Relaxed structures: BaIrPdIn2

In BaIrPdIn2, one In atom in 12 (5-fold site) was replaced by Zn, Cd or Pb. All runs used one cell of 30 atoms, in which the atoms and the lattice relaxed.

BaIrPdIn2 (Cmme), relaxed in r2SCAN:
{"group": "Cmme", "cell": {"a": 6.701, "b": 6.703, "c": 10.738}, "sites": [["Ba", "4g", 0, 0.25, 0.7559], ["In", "4b", 0.25, 0, 0.5], ["In", "4g", 0, 0.25, 0.1222], ["Ir", "4g", 0, 0.25, 0.3724], ["Pd", "4a", 0.25, 0, 0]]}

BaIrPdIn2 (Cmme), relaxed in PBEsol:
{"group": "Cmme", "cell": {"a": 6.59, "b": 6.597, "c": 10.784}, "sites": [["Ba", "4g", 0, 0.25, 0.755], ["In", "4b", 0.25, 0, 0.5], ["In", "4g", 0, 0.25, 0.1229], ["Ir", "4g", 0, 0.25, 0.3702], ["Pd", "4a", 0.25, 0, 0]]}

Zn substituting for In (5-fold site) in BaIrPdIn2 (Cmme), 1 in 12, relaxed in r2SCAN:
{"group": "Cmm2", "cell": {"a": 6.607, "b": 19.96, "c": 10.8}, "sites": [["Ba", "2a", 0, 0, 0.7478], ["Ba", "2b", 0, 0.5, 0.2458], ["Ba", "4e", 0, 0.1677, 0.2394], ["Ba", "4e", 0, 0.3333, 0.7575], ["In", "2b", 0, 0.5, 0.88], ["In", "4c", 0.25, 0.25, 0.4963], ["In", "4e", 0, 0.1651, 0.8794], ["In", "4e", 0, 0.3406, 0.1074], ["In", "8f", 0.246, 0.4146, 0.4989], ["Ir", "2a", 0, 0, 0.38], ["Ir", "2b", 0, 0.5, 0.6303], ["Ir", "4e", 0, 0.1677, 0.629], ["Ir", "4e", 0, 0.3332, 0.3608], ["Pd", "4c", 0.25, 0.25, 0.9994], ["Pd", "8f", 0.2197, 0.0725, 0.0074], ["Zn", "2a", 0, 0, 0.1523]]}

Zn substituting for In (5-fold site) in BaIrPdIn2 (Cmme), 1 in 12, relaxed in PBEsol:
{"group": "Cmm2", "cell": {"a": 6.516, "b": 19.714, "c": 10.785}, "sites": [["Ba", "2a", 0, 0, 0.7467], ["Ba", "2b", 0, 0.5, 0.2466], ["Ba", "4e", 0, 0.1679, 0.2392], ["Ba", "4e", 0, 0.333, 0.7572], ["In", "2b", 0, 0.5, 0.8793], ["In", "4c", 0.25, 0.25, 0.4957], ["In", "4e", 0, 0.1648, 0.8792], ["In", "4e", 0, 0.3411, 0.1069], ["In", "8f", 0.2456, 0.4142, 0.4991], ["Ir", "2a", 0, 0, 0.3802], ["Ir", "2b", 0, 0.5, 0.6315], ["Ir", "4e", 0, 0.1679, 0.6308], ["Ir", "4e", 0, 0.333, 0.3584], ["Pd", "4c", 0.25, 0.25, 0.9998], ["Pd", "8f", 0.2192, 0.0721, 0.0078], ["Zn", "2a", 0, 0, 0.154]]}

Zn substituting for In (5-fold site) in BaIrPdIn2 (Cmme), 1 in 12, relaxed in HSE06:
{"group": "Cmm2", "cell": {"a": 6.603, "b": 20.074, "c": 10.776}, "sites": [["Ba", "2a", 0, 0, 0.7462], ["Ba", "2b", 0, 0.5, 0.2471], ["Ba", "4e", 0, 0.1681, 0.2397], ["Ba", "4e", 0, 0.3328, 0.7571], ["In", "2b", 0, 0.5, 0.877], ["In", "4c", 0.25, 0.25, 0.4964], ["In", "4e", 0, 0.1647, 0.8794], ["In", "4e", 0, 0.3406, 0.1071], ["In", "8f", 0.2454, 0.4139, 0.499], ["Ir", "2a", 0, 0, 0.385], ["Ir", "2b", 0, 0.5, 0.6283], ["Ir", "4e", 0, 0.1679, 0.6286], ["Ir", "4e", 0, 0.3328, 0.3605], ["Pd", "4c", 0.25, 0.25, 0.9994], ["Pd", "8f", 0.2212, 0.0722, 0.0071], ["Zn", "2a", 0, 0, 0.1555]]}

Cd substituting for In (5-fold site) in BaIrPdIn2 (Cmme), 1 in 12, relaxed in r2SCAN:
{"group": "Cmm2", "cell": {"a": 6.642, "b": 20.051, "c": 10.835}, "sites": [["Ba", "2a", 0, 0, 0.7467], ["Ba", "2b", 0, 0.5, 0.2489], ["Ba", "4e", 0, 0.1689, 0.2409], ["Ba", "4e", 0, 0.3321, 0.7586], ["Cd", "2a", 0, 0, 0.1499], ["In", "2b", 0, 0.5, 0.8719], ["In", "4c", 0.25, 0.25, 0.4978], ["In", "4e", 0, 0.1654, 0.8795], ["In", "4e", 0, 0.3387, 0.1112], ["In", "8f", 0.2451, 0.413, 0.5011], ["Ir", "2a", 0, 0, 0.3941], ["Ir", "2b", 0, 0.5, 0.6257], ["Ir", "4e", 0, 0.1686, 0.6301], ["Ir", "4e", 0, 0.3323, 0.3628], ["Pd", "4c", 0.25, 0.25, 0.9998], ["Pd", "8f", 0.2352, 0.0759, 0.9992]]}

Cd substituting for In (5-fold site) in BaIrPdIn2 (Cmme), 1 in 12, relaxed in PBEsol:
{"group": "Cmm2", "cell": {"a": 6.532, "b": 19.802, "c": 10.843}, "sites": [["Ba", "2a", 0, 0, 0.7438], ["Ba", "2b", 0, 0.5, 0.2513], ["Ba", "4e", 0, 0.1699, 0.24], ["Ba", "4e", 0, 0.3316, 0.7586], ["Cd", "2a", 0, 0, 0.1572], ["In", "2b", 0, 0.5, 0.8711], ["In", "4c", 0.25, 0.25, 0.4966], ["In", "4e", 0, 0.1651, 0.8795], ["In", "4e", 0, 0.3406, 0.1083], ["In", "8f", 0.2439, 0.4119, 0.5014], ["Ir", "2a", 0, 0, 0.3971], ["Ir", "2b", 0, 0.5, 0.6268], ["Ir", "4e", 0, 0.1693, 0.6322], ["Ir", "4e", 0, 0.332, 0.3584], ["Pd", "4c", 0.25, 0.25, 0.0002], ["Pd", "8f", 0.2292, 0.0738, 0.9999]]}

Cd substituting for In (5-fold site) in BaIrPdIn2 (Cmme), 1 in 12, relaxed in HSE06:
{"group": "Cmm2", "cell": {"a": 6.634, "b": 20.251, "c": 10.771}, "sites": [["Ba", "2a", 0, 0, 0.744], ["Ba", "2b", 0, 0.5, 0.251], ["Ba", "4e", 0, 0.1698, 0.2405], ["Ba", "4e", 0, 0.331, 0.7589], ["Cd", "2a", 0, 0, 0.1558], ["In", "2b", 0, 0.5, 0.8659], ["In", "4c", 0.25, 0.25, 0.498], ["In", "4e", 0, 0.1645, 0.8808], ["In", "4e", 0, 0.3393, 0.11], ["In", "8f", 0.2446, 0.4116, 0.5009], ["Ir", "2a", 0, 0, 0.4018], ["Ir", "2b", 0, 0.5, 0.6202], ["Ir", "4e", 0, 0.1692, 0.6301], ["Ir", "4e", 0, 0.3314, 0.3622], ["Pd", "4c", 0.25, 0.25, 0], ["Pd", "8f", 0.2363, 0.0744, 0.9992]]}

Pb substituting for In (5-fold site) in BaIrPdIn2 (Cmme), 1 in 12, relaxed in r2SCAN:
{"group": "Cmm2", "cell": {"a": 6.729, "b": 20.207, "c": 10.694}, "sites": [["Ba", "2a", 0, 0, 0.758], ["Ba", "2b", 0, 0.5, 0.2415], ["Ba", "4e", 0, 0.1647, 0.2447], ["Ba", "4e", 0, 0.3334, 0.7543], ["In", "2b", 0, 0.5, 0.8803], ["In", "4c", 0.25, 0.25, 0.4999], ["In", "4e", 0, 0.1672, 0.8767], ["In", "4e", 0, 0.3297, 0.128], ["In", "8f", 0.2487, 0.082, 0.5006], ["Ir", "2a", 0, 0, 0.3695], ["Ir", "2b", 0, 0.5, 0.6294], ["Ir", "4e", 0, 0.1663, 0.6261], ["Ir", "4e", 0, 0.334, 0.3774], ["Pb", "2a", 0, 0, 0.1115], ["Pd", "4c", 0.25, 0.25, 0.9995], ["Pd", "8f", 0.2387, 0.4116, 0.9986]]}

Pb substituting for In (5-fold site) in BaIrPdIn2 (Cmme), 1 in 12, relaxed in PBEsol:
{"group": "Cmm2", "cell": {"a": 6.6, "b": 19.898, "c": 10.762}, "sites": [["Ba", "2a", 0, 0, 0.7584], ["Ba", "2b", 0, 0.5, 0.2404], ["Ba", "4e", 0, 0.1632, 0.2472], ["Ba", "4e", 0, 0.3347, 0.7517], ["In", "2b", 0, 0.5, 0.8847], ["In", "4c", 0.25, 0.25, 0.5002], ["In", "4e", 0, 0.1685, 0.8733], ["In", "4e", 0, 0.3279, 0.132], ["In", "8f", 0.2487, 0.0808, 0.5004], ["Ir", "2a", 0, 0, 0.3629], ["Ir", "2b", 0, 0.5, 0.6353], ["Ir", "4e", 0, 0.1656, 0.6268], ["Ir", "4e", 0, 0.3345, 0.377], ["Pb", "2a", 0, 0, 0.1062], ["Pd", "4c", 0.25, 0.25, 0.9994], ["Pd", "8f", 0.238, 0.4086, 0.9988]]}

Pb substituting for In (5-fold site) in BaIrPdIn2 (Cmme), 1 in 12, relaxed in HSE06:
{"group": "Cmm2", "cell": {"a": 6.772, "b": 20.38, "c": 10.56}, "sites": [["Ba", "2a", 0, 0, 0.2413], ["Ba", "2b", 0, 0.5, 0.7585], ["Ba", "4e", 0, 0.1666, 0.7546], ["Ba", "4e", 0, 0.3352, 0.244], ["In", "2a", 0, 0, 0.8807], ["In", "4c", 0.25, 0.25, 0.4991], ["In", "4e", 0, 0.1697, 0.128], ["In", "4e", 0, 0.3329, 0.8757], ["In", "8f", 0.2485, 0.4182, 0.5006], ["Ir", "2a", 0, 0, 0.6273], ["Ir", "2b", 0, 0.5, 0.3717], ["Ir", "4e", 0, 0.1658, 0.3803], ["Ir", "4e", 0, 0.3336, 0.6229], ["Pb", "2b", 0, 0.5, 0.1131], ["Pd", "4c", 0.25, 0.25, 0.9994], ["Pd", "8f", 0.2414, 0.0878, 0.9992]]}
